Computed properties of MgIrCuZn (Pmmm)

MgIrCuZn was built from MgRhCuZn (Pmmm) by replacing Rh by Ir.

We optimised the atoms and lattice with plane-wave r2SCAN in VASP, keeping the symmetry. We then ran the hybrid HSE06 (VASP) and RPA@r2SCAN (VASP) on the result. For comparison we relaxed it with PBEsol (Quantum ESPRESSO).

Computing times, on virtual CPUs of a shared Intel Xeon server
Method | k-points | One run
r2SCAN (VASP) | 10×9×9 | not given
r2SCAN (GPAW) | 10×9×9 | 4.5 min on 8 CPUs
PBEsol (Quantum ESPRESSO) | 10×9×9 | not given
TPSS (VASP) | 10×9×9 | not given
HSE06 (VASP) | 10×8×8 | not given
RPA@r2SCAN (VASP) | n/a | not given
One run is the wall time to compute the 4-atom cell from scratch, at fixed geometry with those k-points, plus any analysis of its bands, orbitals and charges, which differs between methods. HSE06 (VASP) takes its exact exchange from every second k-point along each axis. The RPA's time for a cell covers about twenty starts of its program, on the primitive cell and several k-meshes, which count as one run.

The RPA's numerical error is about 5 meV per atom in a crystal with a clear gap and 15 in one without, or at times three times that, so it doesn't resolve smaller differences. The Fermi velocity is from interpolated bands, which at times puts it 10 to 20% too low. HSE06 tends to make a metal's bands too wide and its moments too large, so a GGA is often nearer to measurement. The density of states is a broadened average over interpolated bands, and can be 20% or more from the value at the Fermi level itself.

Orthorhombic, Pmmm (No. 47), with a = 3.617 Å, b = 3.857 Å, c = 3.951 Å
Mg 1a (0, 0, 0)
Cu 1f (1/2, 1/2, 0)
Zn 1g (0, 1/2, 1/2)
Ir 1d (1/2, 0, 1/2)

Property | Method and value
Formation energy (eV/atom) | r2SCAN gives −0.263, PBEsol gives −0.210, RPA@r2SCAN gives −0.237
Volume per atom (Å³) | r2SCAN gives 13.78, PBEsol gives 13.58
Density of states at E_F (states/eV per atom) | r2SCAN gives 0.27, HSE06 gives 0.21, PBEsol gives 0.28
Mean Fermi velocity (10⁵ m/s) | r2SCAN gives 7.2, HSE06 gives 9.0, PBEsol gives 6.9

It has no band gap in r2SCAN. It has none in HSE06 either.

At 0 K, the machine-learned potential SevenNet-l3i5 finds no imaginary vibration in a supercell of 64 atoms.